Relaxed structures: Hf3ZrO8

Biaxial strain was applied to Hf3ZrO8 in the (100) plane. Positive strain is tensile. Indices refer to the conventional cell of the ordered crystal (Pmm2). On the tetragonal axes of the simpler crystal in which Zr and Hf aren't told apart, (100) is of the type {100}. The atoms and the rest of the lattice relaxed, so that the only stress is the imposed one.

Hf3ZrO8 (Pmm2), +0.75% biaxial strain in the (100) plane, relaxed in PBEsol (VASP):
{"group": "Pmm2", "cell": {"a": 3.54, "b": 7.174, "c": 5.181}, "sites": [["Hf", "1b", 0, 0.5, 0.9999], ["Hf", "2h", 0.5, 0.251, 0.4989], ["O", "1c", 0.5, 0, 0.303], ["O", "1c", 0.5, 0, 0.7969], ["O", "1d", 0.5, 0.5, 0.3009], ["O", "1d", 0.5, 0.5, 0.8002], ["O", "2g", 0, 0.2516, 0.2003], ["O", "2g", 0, 0.2525, 0.6994], ["Zr", "1a", 0, 0, 0.0018]]}

Hf3ZrO8 (Pmm2), +1.5% biaxial strain in the (100) plane, relaxed in PBEsol (VASP):
{"group": "Pmm2", "cell": {"a": 3.52, "b": 7.227, "c": 5.219}, "sites": [["Hf", "1b", 0, 0.5, 0.0012], ["Hf", "2h", 0.5, 0.251, 0.4977], ["O", "1c", 0.5, 0, 0.3062], ["O", "1c", 0.5, 0, 0.7991], ["O", "1d", 0.5, 0.5, 0.304], ["O", "1d", 0.5, 0.5, 0.8025], ["O", "2g", 0, 0.2516, 0.1972], ["O", "2g", 0, 0.2524, 0.6972], ["Zr", "1a", 0, 0, 0.0027]]}

Hf3ZrO8 (Pmm2), +2.25% biaxial strain in the (100) plane, relaxed in PBEsol (VASP):
{"group": "Pmm2", "cell": {"a": 3.5, "b": 7.281, "c": 5.258}, "sites": [["Hf", "1b", 0, 0.5, 0.0027], ["Hf", "2h", 0.5, 0.2509, 0.4962], ["O", "1c", 0.5, 0, 0.309], ["O", "1c", 0.5, 0, 0.8015], ["O", "1d", 0.5, 0.5, 0.307], ["O", "1d", 0.5, 0.5, 0.805], ["O", "2g", 0, 0.2517, 0.1944], ["O", "2g", 0, 0.2522, 0.6948], ["Zr", "1a", 0, 0, 0.0038]]}

Hf3ZrO8 (Pmm2), +2.25% biaxial strain in the (100) plane, other dimensions held, relaxed in PBEsol (VASP):
{"group": "Pmm2", "cell": {"a": 3.561, "b": 7.281, "c": 5.258}, "sites": [["Hf", "1b", 0, 0.5, 0.0009], ["Hf", "2h", 0.5, 0.2511, 0.4977], ["O", "1c", 0.5, 0, 0.3107], ["O", "1c", 0.5, 0, 0.8048], ["O", "1d", 0.5, 0.5, 0.3084], ["O", "1d", 0.5, 0.5, 0.8077], ["O", "2g", 0, 0.2517, 0.1928], ["O", "2g", 0, 0.2526, 0.6917], ["Zr", "1a", 0, 0, 0.003]]}
